Relaxed structures: AlN

One point defect at a time was put into strained AlN: N vacancy; Al vacancy. The perfect cell has 48 atoms. Its lattice was held, and the atoms relaxed.

AlN (P63mc), under +2.4% of biaxial strain in the (0001) plane, relaxed in PBEsol:
{"group": "P6_3mc", "cell": {"a": 3.189, "c": 4.905}, "sites": [["Al", "2b", "1/3", "2/3", 0.0047], ["N", "2b", "1/3", "2/3", 0.6153]]}

A neutral N vacancy in AlN (P63mc), under +2.4% of biaxial strain in the (0001) plane, 48-atom cell, spin-polarized, relaxed in PBEsol:
{"group": "R3", "cell": {"a": 11.045, "c": 14.716}, "sites": [["Al", "3a", 0, 0, 0.1678], ["Al", "3a", 0, 0, 0.5025], ["Al", "3a", 0, 0, 0.8267], ["Al", "9b", 0.0003, 0.5002, 0.8352], ["Al", "9b", 0.0006, 0.4998, 0.1688], ["Al", "9b", 0.0008, 0.3338, 0.335], ["Al", "9b", 0.0019, 0.8359, 0.0003], ["Al", "9b", 0.1639, 0.6668, 0.3374], ["Al", "9b", 0.1666, 0.1649, 0.3349], ["Al", "9b", 0.1667, 0.3342, 0.8341], ["N", "3a", 0, 0, 0.0383], ["N", "3a", 0, 0, 0.3728], ["N", "9b", 0.0002, 0.3331, 0.2052], ["N", "9b", 0.0002, 0.4996, 0.7052], ["N", "9b", 0.0005, 0.8341, 0.8697], ["N", "9b", 0.0036, 0.5022, 0.0393], ["N", "9b", 0.1662, 0.1658, 0.5406], ["N", "9b", 0.1666, 0.1663, 0.2053], ["N", "9b", 0.1682, 0.8311, 0.7045]]}

A neutral Al vacancy in AlN (P63mc), under +2.4% of biaxial strain in the (0001) plane, 48-atom cell, spin-polarized, relaxed in PBEsol:
{"group": "R3", "cell": {"a": 11.045, "c": 14.716}, "sites": [["Al", "3a", 0, 0, 0.1673], ["Al", "3a", 0, 0, 0.5034], ["Al", "9b", 0.0003, 0.5013, 0.8354], ["Al", "9b", 0.0004, 0.8345, 0.001], ["Al", "9b", 0.0004, 0.8317, 0.6703], ["Al", "9b", 0.0006, 0.3336, 0.0013], ["Al", "9b", 0.0036, 0.4997, 0.1671], ["Al", "9b", 0.1664, 0.1656, 0.335], ["Al", "9b", 0.1665, 0.3374, 0.8336], ["N", "3a", 0, 0, 0.0373], ["N", "3a", 0, 0, 0.3731], ["N", "3a", 0, 0, 0.6938], ["N", "9b", 0.0001, 0.3346, 0.8717], ["N", "9b", 0.0003, 0.8108, 0.8747], ["N", "9b", 0.0005, 0.8355, 0.2052], ["N", "9b", 0.0016, 0.5005, 0.038], ["N", "9b", 0.1662, 0.3348, 0.705], ["N", "9b", 0.1665, 0.1658, 0.5392], ["N", "9b", 0.1667, 0.3335, 0.0391]]}
